Gd6Ni2Ga (Immm)

The starting structure is that of Lu6Ni2Ga (Immm), with Lu replaced by Gd.

Method
VASP relaxed the atoms and the lattice in PBE+U, with PBE PAW potentials (Ni_pv, Ga_d, Gd), a 520 eV cutoff, Gaussian smearing of 0.1 eV, U = 6 eV on Gd f and 4×4×4 k-points along the computed cell's own vectors. The spins are collinear and spin–orbit coupling is left out, so no moment has an orbital part. An atom's moment is the part within a sphere round it, so the atoms' moments needn't add up to the cell's. In a test, a search of spin orders like the one below ended with antiparallel spins for three in four known antiferromagnets, and with parallel ones for seven in eight ferromagnets.

Computing times, on virtual CPUs of a shared Intel Xeon server
Method | k-points | Work | Runs | Total CPU time
PBE+U (VASP) | 4×4×4 | 1 cell of 18 atoms, relaxed | 8 | 130 h
A total includes any relaxation, mostly from another method's geometry, and further runs for band edges, spin states, other properties or references, whose cells and meshes can differ.

The PBE+U formation energy is against the pure elements, each relaxed by the same method, and has no fitted corrections. In a test on known compounds, such values lay typically 0.05 eV per atom from measured enthalpies, and over 0.18 in one case of ten. It doesn't show whether the crystal is stable against other compounds.

Structure
The crystal is orthorhombic (Immm). Its 18-atom cell in JSON:
{"lattice_angstrom": [[-4.6632, 4.8463, 5.0921], [4.6632, -4.8463, 5.0921], [4.6632, 4.8463, -5.0921]], "species": ["Ni", "Ni", "Ni", "Ni", "Ga", "Ga", "Gd", "Gd", "Gd", "Gd", "Gd", "Gd", "Gd", "Gd", "Gd", "Gd", "Gd", "Gd"], "fractional": [[0.3498, 0.0, 0.3498], [0.6502, 0.0, 0.6502], [0.121, 0.621, 0.5], [0.879, 0.379, 0.5], [0.5, 0.5, 0.0], [0.0, 0.0, 0.0], [0.4312, 0.2356, 0.1956], [0.5688, 0.7644, 0.8044], [0.0401, 0.2356, 0.8044], [0.9599, 0.7644, 0.1956], [0.1803, 0.2859, 0.4662], [0.8197, 0.7141, 0.5338], [0.1803, 0.7141, 0.8945], [0.8197, 0.2859, 0.1055], [0.3268, 0.6338, 0.307], [0.6732, 0.3662, 0.693], [0.3268, 0.0198, 0.693], [0.6732, 0.9802, 0.307]]}

Spin moments in μB, in the same order of atoms:
PBE+U: −0.12 −0.12 −0.12 −0.12 −0.06 −0.04 7.02 7.02 7.02 7.02 7.01 7.01 7.01 7.01 7.01 7.01 7.01 7.01

Results
Net spin moment of the 18-atom cell: PBE+U gives 89.47 μB
Formation energy: PBE+U gives −0.295 eV/atom
Volume: PBE+U gives 25.57 Å³ per atom

In PBE+U the state given has parallel spins, and no gap or one of under 0.1 eV. Its spins started with sizes of 1.5 μB on Ni and 7 μB on Gd. The crystal was first relaxed from a start with the spin of Gd opposed to those of the 3d metals, and two other patterns of signs were then tried at that geometry. The first state is the one given. The nearest other had antiparallel spins that cancel, and lay 10 meV per atom of Gd above it. So small a difference leaves the true order open. The relaxation kept the symmetry of the atoms and their starting spins. Any distortions of under 0.02 Å were then averaged out.